Crystal record: Cs3Bi3Te2SSe3 (Cm)

Cs3Bi3Te2SSe3 was modelled from KBiSSe (R3m) by replacing 66.7% of the S by Te in an ordered pattern, then replacing K by Cs.

Method
Structure relaxed by HSE06 in our DFT code. Relaxed separately: r2SCAN (our DFT code) and the machine-learned potential PET-OMat-S.

Computing times, on virtual CPUs of a shared AMD EPYC server
Method | k-points | One run
HSE06 (our DFT code) | 2×2×2 | 89 s on 1 CPU
r2SCAN (our DFT code) | 4×4×3 | 2.5 min on 1 CPU
r2SCAN+rVV10 (our DFT code) | 4×4×3 | 63 s on 4 CPUs
rMS-RPBEl (VASP) | 4×4×3 | not given
HISS (our DFT code) | 2×2×2 | 97 s on 1 CPU
PET-OMat-S | n/a | under 1 s on 1 CPU
One run is the wall time to compute the 12-atom cell from scratch, at fixed geometry with those k-points, plus any analysis of its bands, orbitals and charges, which differs between methods. Semilocal runs correct the energies, forces and stresses of HSE06 (our DFT code) and HISS (our DFT code) for a coarse k-mesh, and a single run's time leaves them out.

Spin-orbit coupling is left out of the properties listed below, though the crystal holds Bi and Te. The formation energy's elemental references include the S8 molecule. The HSE06 k-mesh is coarse, which can put its gap about 0.05 eV off.

Structure
The crystal is monoclinic (Cm). Its primitive cell in POSCAR format:
Cs3Bi3Te2SSe3
1.0
-6.6186 -3.8213 -0.0413
-0.0148 7.6681 0.0207
-2.2441 -1.2956 -8.5214
Te S Cs Se Bi
2 1 3 3 3
Direct
0.239 0.0082 0.2894
0.5641 0.6584 0.2894
0.9065 0.3333 0.3211
0.0044 0.0193 0.9803
0.3185 0.6474 0.9803
0.6989 0.3333 0.973
0.1134 0.6886 0.6814
0.4514 0.3333 0.6868
0.7581 0.978 0.6814
0.8299 0.6558 0.5038
0.1509 0.3333 0.4817
0.5074 0.0109 0.5038

Stability
At 0 K, HSE06 finds no imaginary vibration at the zone centre.

Properties
Property | HSE06 | r2SCAN | PET-OMat-S
Band gap (eV) | 1.60 | 1.32 | n/a
Formation energy (eV/atom) | −0.755 | −0.834 | −0.706
Volume per atom (Å³) | 36.02 | 36.14 | 36.85
Bulk modulus (GPa) | n/a | n/a | 27
Harmonic-mean electron mass (m_e) | n/a | 0.203 | n/a
Shear modulus (GPa) | n/a | n/a | 14

In HSE06 the gap is indirect.